Triclinic Na4MgSiGeSe6 from first principles

Na4MgSiGeSe6 was modelled from Na4MgSi2Se6 (C2) by replacing 50% of the Si by Ge in an ordered pattern.

Method
The geometry is from HSE06 (VASP, 500 eV cutoff). Values from r2SCAN (VASP) and the machine-learned potential SevenNet-l3i5 follow a separate relaxation.

Computing times, on virtual CPUs of a shared Intel Xeon server
Method | k-points | One run
HSE06 (VASP) | 2×2×2 | not given
r2SCAN (VASP) | 4×4×4 | not given
LAK (VASP) | 4×4×4 | not given
TASK (GPAW) | 4×4×4 | 12 min on 8 CPUs
M05 (VASP) | 3×3×2 | not given
SevenNet-l3i5 | n/a | under 1 s on 1 CPU
One run is the wall time to compute the 13-atom cell from scratch, at fixed geometry with those k-points, plus any analysis of its bands, orbitals and charges, which differs between methods. Semilocal runs correct the energies, forces and stresses of HSE06 (VASP) for a coarse k-mesh, and a single run's time leaves them out.

The HSE06 k-mesh is coarse, which can put its gap about 0.05 eV off.

Structure
Triclinic, P1 (No. 1), with a = 7.097 Å, b = 7.105 Å, c = 7.115 Å, α = 99.1°, β = 114.2°, γ = 98.8°
Na (0.998, 0.998, 0.993), (0.306, 0.001, 0.685), (0.637, 0.004, 0.366), (0.466, 0.499, 0.536)
Mg (0.827, 0.496, 0.176)
Ge (0.998, 0.448, 0.698)
Si (0.318, 0.557, 0.019)
Se (0.750, 0.268, 0.789), (0.214, 0.729, 0.242), (0.572, 0.744, 0.969), (0.032, 0.253, 0.419), (0.425, 0.286, 0.106), (0.891, 0.718, 0.567)

Properties
Property | Method and value
Band gap (eV) | HSE06 gives 3.35, r2SCAN gives 2.79
Formation energy (eV/atom) | HSE06 gives −1.039, r2SCAN gives −1.096, SevenNet-l3i5 gives −0.924
Volume per atom (Å³) | HSE06 gives 24.10, r2SCAN gives 23.81, SevenNet-l3i5 gives 24.76
Bulk modulus (GPa) | SevenNet-l3i5 gives 26
Harmonic-mean electron mass (m_e) | r2SCAN gives 0.777
Harmonic-mean hole mass (m_e) | r2SCAN gives 1.16

In HSE06 the gap is nearly direct. M05 typically makes a semiconductor's gap 0.8 eV too wide. The hybrid M05 in the program VASP disagrees on the band gap, giving 4.25 eV.

Stability
At 0 K, SevenNet-l3i5 finds no imaginary vibration at the zone centre.